SrCa2In2As4 (C2/m)

This crystal was modelled from Sr3In2As4 (C2/m) by replacing 66.7% of the Sr by Ca in an ordered pattern.

We optimised the atoms and lattice with plane-wave HSE06 in VASP, keeping the symmetry. For comparison we relaxed it with r2SCAN (VASP).

Computing times, on virtual CPUs of a shared Intel Xeon server
Method | k-points | One run
HSE06 (VASP) | 3×3×3 | 7.4 min on 8 CPUs
r2SCAN (VASP) | 6×6×6 | 2.9 min on 6 CPUs
MS1 (VASP) | 6×6×6 | 13 min on 2 CPUs
M06-2X (VASP) | 3×3×3 | 6.1 min on 16 CPUs
One run is the wall time to compute the 9-atom cell from scratch, at fixed geometry with those k-points, plus any analysis of its bands, orbitals and charges, which differs between methods. Semilocal runs correct the energies, forces and stresses of HSE06 (VASP) for a coarse k-mesh, and a single run's time leaves them out.

The HSE06 k-mesh is coarse, which can put its gap about 0.1 eV off.

The crystal is monoclinic (C2/m). Its primitive cell in JSON:
{"lattice_angstrom": [[0.0, -4.2841, 0.0], [-7.2084, 2.142, 0.1897], [0.1017, 2.142, -8.5392]], "species": ["As", "As", "As", "As", "Sr", "Ca", "Ca", "In", "In"], "fractional": [[0.912, 0.1731, 0.651], [0.088, 0.8269, 0.349], [0.7058, 0.2932, 0.1183], [0.2942, 0.7068, 0.8817], [0.0, 0.0, 0.0], [0.6208, 0.4395, 0.8021], [0.3792, 0.5605, 0.1979], [0.7075, 0.0677, 0.3474], [0.2925, 0.9323, 0.6526]]}

Property | Method and value
Band gap (eV) | HSE06 gives 1.04, r2SCAN gives 0.64
Formation energy (eV/atom) | HSE06 gives −0.921, r2SCAN gives −0.987
Volume per atom (Å³) | HSE06 gives 29.29, r2SCAN gives 29.24

In HSE06 the gap is indirect; the valence edge is mainly As p. M06-2X typically makes a semiconductor's gap 2.3 eV too wide. The hybrid M06-2X in the program VASP disagrees on the band gap, giving 3.09 eV. PBEsol in the program VASP disagrees on the band gap, giving 0.26 eV.

At 0 K, the machine-learned potential PET-OMat-S finds no imaginary vibration in a supercell of 18 atoms. Its HSE06 energy of mixing from Sr3In2As4 and Ca3In2As4 in the C2/m structure is +5 meV/atom.